Hexagonal YTlSe2 from first principles

The starting structure is a calculated one from the Alexandria database (agm002315338).

The geometry is from r2SCAN (VASP, 450 eV cutoff) under symmetry constraints. Single-point runs followed with the hybrid HSE06 (VASP).

Computing times, on virtual CPUs of a shared Intel Xeon server
Method | k-points | One run
r2SCAN (VASP) | 7×7×2 | 3.9 min on 1 CPU
SCAN (VASP) | 7×7×2 | 3.5 min on 2 CPUs
MN15-L (VASP) | 7×7×2 | 22 min on 2 CPUs
HSE06 (VASP) | 4×4×1 | 12 min on 1 CPU
DD-RSH-CAM (VASP) | 4×4×1 | 17 min on 1 CPU
One run is the wall time to compute the 8-atom cell from scratch, at fixed geometry with those k-points, plus any analysis of its bands, orbitals and charges, which differs between methods. One run of DD-RSH-CAM (VASP) leaves out the run for its permittivity.

Spin-orbit coupling is left out of the properties listed below, though the crystal holds Tl. For the thermal conductivity, force constants were fitted to randomly displaced supercells, with k-meshes of their own, for the phonons' Boltzmann equation with three-phonon, four-phonon and isotope scattering. The crystal is perfect, ordered and at its 0 K volume, and conduction and scattering by electrons are left out. With r2SCAN or PBEsol, half of about 90 measured crystals came within a fifth and nine in ten within a factor of 2, not counting the softest and most anharmonic, for which no value is given. Heat that tunnels between modes is added, by Wigner's formula. Where no program gave Born charges under r2SCAN, PBEsol's were used, which in eleven tests changed a value by up to 4%. Where vibrations are sensitive to thermal motion, as here, PBEsol has typically come out a sixth too low. A random alloy can conduct several times less than an ordered one, and tens of times less if its masses differ widely. A learned potential lacks long-range dipole forces, and is typically 10 to 25% from DFT.

Band gap (eV): r2SCAN gives 1.54, HSE06 gives 1.80
Formation energy (eV/atom): r2SCAN gives −1.624
Volume per atom (Å³): r2SCAN gives 29.13
Mean lattice thermal conductivity at 300 K (W/(m K)): r2SCAN gives 1.56

In r2SCAN the gap is indirect; the valence edge is mainly Se p and Tl s. LDA in the program GPAW disagrees on the band gap, giving 0.90 eV. PBEsol in the program VASP disagrees on the band gap, giving 1.06 eV.

At 0 K, r2SCAN finds no imaginary vibration at the zone centre.

data_YTlSe2
_symmetry_space_group_name_H-M 'P63/mmc'
_symmetry_Int_Tables_number 194
_cell_length_a 4.159
_cell_length_b 4.159
_cell_length_c 15.559
_cell_angle_alpha 90
_cell_angle_beta 90
_cell_angle_gamma 120
loop_
_atom_site_label
_atom_site_fract_x
_atom_site_fract_y
_atom_site_fract_z
Se1 0.6667 0.3333 0.102
Y1 0 0 0
Tl1 0.3333 0.6667 0.25